Relaxed structures: Sr2Ti2As2OF2

In Sr2Ti2As2OF2, every As atom was replaced by P, Sb or Bi. Each began in the structure of Sr2Ti2As2OF2, and the atoms and the lattice relaxed within its symmetry.

Sr2Ti2As2OF2 (I4/mmm), relaxed in BLYP (VASP):
{"group": "I4/mmm", "cell": {"a": 4.105, "c": 20.151}, "sites": [["As", "4e", 0, 0, 0.0911], ["F", "4d", 0, 0.5, 0.25], ["O", "2b", 0, 0, 0.5], ["Sr", "4e", 0, 0, 0.3225], ["Ti", "4c", 0, 0.5, 0]]}

Sr2Ti2P2OF2 (I4/mmm), relaxed in BLYP (VASP):
{"group": "I4/mmm", "cell": {"a": 4.067, "c": 19.659}, "sites": [["F", "4d", 0, 0.5, 0.25], ["O", "2b", 0, 0, 0.5], ["P", "4e", 0, 0, 0.0879], ["Sr", "4e", 0, 0, 0.3249], ["Ti", "4c", 0, 0.5, 0]]}

Sr2Ti2Sb2OF2 (I4/mmm), relaxed in BLYP (VASP):
{"group": "I4/mmm", "cell": {"a": 4.164, "c": 21.777}, "sites": [["F", "4d", 0, 0.5, 0.25], ["O", "2b", 0, 0, 0.5], ["Sb", "4e", 0, 0, 0.0949], ["Sr", "4e", 0, 0, 0.3161], ["Ti", "4c", 0, 0.5, 0]]}

Sr2Ti2Bi2OF2 (I4/mmm), relaxed in BLYP (VASP):
{"group": "I4/mmm", "cell": {"a": 4.171, "c": 22.579}, "sites": [["Bi", "4e", 0, 0, 0.0967], ["F", "4d", 0, 0.5, 0.25], ["O", "2b", 0, 0, 0.5], ["Sr", "4e", 0, 0, 0.3137], ["Ti", "4c", 0, 0.5, 0]]}

Sr2Ti2Sb2OF2 (I4/mmm), held on the lattice of Sr2Ti2As2OF2, relaxed in r2SCAN (VASP):
{"group": "I4/mmm", "cell": {"a": 4.042, "c": 19.546}, "sites": [["F", "4d", 0, 0.5, 0.25], ["O", "2b", 0, 0, 0.5], ["Sb", "4e", 0, 0, 0.1002], ["Sr", "4e", 0, 0, 0.3179], ["Ti", "4c", 0, 0.5, 0]]}

Sr2Ti2Sb2OF2 (I4/mmm), held on the lattice of Sr2Ti2As2OF2, relaxed in PBEsol (Quantum ESPRESSO):
{"group": "I4/mmm", "cell": {"a": 4.002, "c": 19.334}, "sites": [["F", "4d", 0, 0.5, 0.25], ["O", "2b", 0, 0, 0.5], ["Sb", "4e", 0, 0, 0.1008], ["Sr", "4e", 0, 0, 0.3179], ["Ti", "4c", 0, 0.5, 0]]}

Sr2Ti2Sb2OF2 (I4/mmm), held on the lattice of Sr2Ti2As2OF2, relaxed in BLYP (VASP):
{"group": "I4/mmm", "cell": {"a": 4.105, "c": 20.149}, "sites": [["F", "4d", 0, 0.5, 0.25], ["O", "2b", 0, 0, 0.5], ["Sb", "4e", 0, 0, 0.0992], ["Sr", "4e", 0, 0, 0.3177], ["Ti", "4c", 0, 0.5, 0]]}
